Computed properties of Mg6S3SeTe2 (Cm)

Mg6S3SeTe2 was modelled from Cd6S3SeTe2 (Cm; itself made from CdS by substitution) by replacing Cd by Zn, then replacing Zn by Mg.

PBEsol: plane-wave DFT (Quantum ESPRESSO), gave the structure
HSE06: hybrid DFT (VASP), at the PBEsol geometry
PET-OMat-S: machine-learned potential, relaxed for itself

Computing times, on virtual CPUs of a shared Intel Xeon server
Method | k-points | One run
PBEsol (Quantum ESPRESSO) | 8×8×4 | 3.5 min on 16 CPUs
r2SCAN (VASP) | 8×8×4 | not given
TASK (GPAW) | 8×8×4 | not given
PBE0 (VASP) | 5×5×2 | not given
HSE06 (VASP) | 5×5×2 | not given
PET-OMat-S | n/a | under 1 s on 1 CPU
One run is the wall time to compute the 12-atom cell from scratch, at fixed geometry with those k-points, plus any analysis of its bands, orbitals and charges, which differs between methods.

Spin-orbit coupling is left out of the properties listed below, though the crystal holds Te. The formation energy's elemental references include the S8 molecule.

The crystal is monoclinic (Cm). Its primitive cell in extended XYZ format, in Å:
12
Lattice="0 -4.2344 0 -7.7135 2.1172 -0.0031 2.5968 0 -9.6772" pbc="T T T"
S 0.079 -2.117 -1.419
S -3.181 -2.117 -8.066
S -3.44 0 -0.909
Se -1.616 0 -4.608
Mg 0.611 0 -5.79
Mg -4.335 0 -8.72
Mg -5.372 0 -2.438
Mg -2.686 -2.117 -5.618
Mg -1.061 -2.117 -9.328
Mg -1.179 0 -2.018
Te 0.925 -2.117 -7.463
Te -5.012 -2.117 -4.086

Property | PBEsol | HSE06 | PET-OMat-S
Band gap (eV) | 1.72 | 2.68 | n/a
Formation energy (eV/atom) | −1.149 | n/a | −1.171
Volume per atom (Å³) | 26.34 | n/a | 27.14
Bulk modulus (GPa) | n/a | n/a | 43

In PBEsol the gap is direct; the valence edge is mainly Te p. TASK in the program GPAW disagrees on the band gap, giving 4.06 eV.

At 0 K, PET-OMat-S finds no imaginary vibration in a supercell of 24 atoms.